Tetragonal BeZn3S4 from first principles

BeZn3S4 was derived from BeZn3Te4 (P-4m2; itself made from ZnTe by substitution) by replacing Te by S.

Method
Our DFT code relaxed the cell in r2SCAN, with our DFT code's soft PAW datasets, plane waves to 500 eV, Gaussian smearing of 0.02 eV. That geometry also served for the hybrid HSE06 (our DFT code). A copy was also relaxed with PBEsol (our DFT code).

Computing times, on virtual CPUs of a shared AMD EPYC server
Method | k-points | One run
r2SCAN (our DFT code) | 8×8×3 | 36 s on 1 CPU
PBEsol (our DFT code) | 8×8×3 | 18 s on 1 CPU
r2SCAN+D3(BJ) (our DFT code) | 8×8×3 | 26 s on 1 CPU
TASK (VASP) | 8×8×3 | not given
HSE06 (our DFT code) | 4×4×2 | 50 s on 1 CPU
DD-RSH-CAM (our DFT code) | 4×4×2 | 51 s on 1 CPU
HSE06+BSE (VASP) | 9×9×3 | not given
One run is the wall time to compute the 8-atom cell from scratch, at fixed geometry with those k-points, plus any analysis of its bands, orbitals and charges, which differs between methods. One run of DD-RSH-CAM (our DFT code) leaves out the run for its permittivity. The time of a method with +BSE in its name includes its semilocal bands and screening, but not the run whose gap it borrows.

The formation energy's elemental references include the S8 molecule.

Structure
The crystal is tetragonal (P-4m2). Its primitive cell in extended XYZ format, in Å:
8
Lattice="0 0 3.7056 -3.7056 0 0 0 -10.6133 0" pbc="T T T"
Be -1.853 0 1.853
Zn 0 -2.525 0
Zn -1.853 -5.307 1.853
Zn 0 -8.088 0
S -1.853 -3.916 0
S 0 -6.697 1.853
S -1.853 -9.488 0
S 0 -1.126 1.853

Be has 4 S at 2.17 Å; Zn has 4 S at 2.32 Å.

Stability
At 0 K, r2SCAN finds no imaginary vibration at the zone centre.

Properties
Band gap (eV): r2SCAN gives 3.23, HSE06 gives 3.89, PBEsol gives 2.60
Formation energy (eV/atom): r2SCAN gives −1.034, PBEsol gives −0.877
Volume per atom (Å³): r2SCAN gives 18.22, PBEsol gives 17.88
Mean static permittivity: r2SCAN gives 8.3, PBEsol gives 8.7
Bulk modulus (GPa): PBEsol gives 83
Harmonic-mean electron mass (m_e): r2SCAN gives 0.244, PBEsol gives 0.221

In r2SCAN the gap is direct; the valence edge is mainly S p; the conduction edge is mainly Zn s and S s. TASK in the program VASP disagrees on the harmonic-mean electron mass, giving 0.382 m_e. Excitons were added by the Bethe-Salpeter equation (HSE06+BSE, in VASP), on r2SCAN bands moved rigidly to the gap of HSE06. The equation's k-mesh and limited bands can put its refractive index 5% off, or 10% near the absorption edge. HSE06's gap is often 1 to 3 eV too narrow in a wide-gap crystal, and about 1 eV in a thin film, which puts the excitons too low by as much, and an index up to 15% too high. In HSE06+BSE, the mean refractive index at 589 nm is 2.53.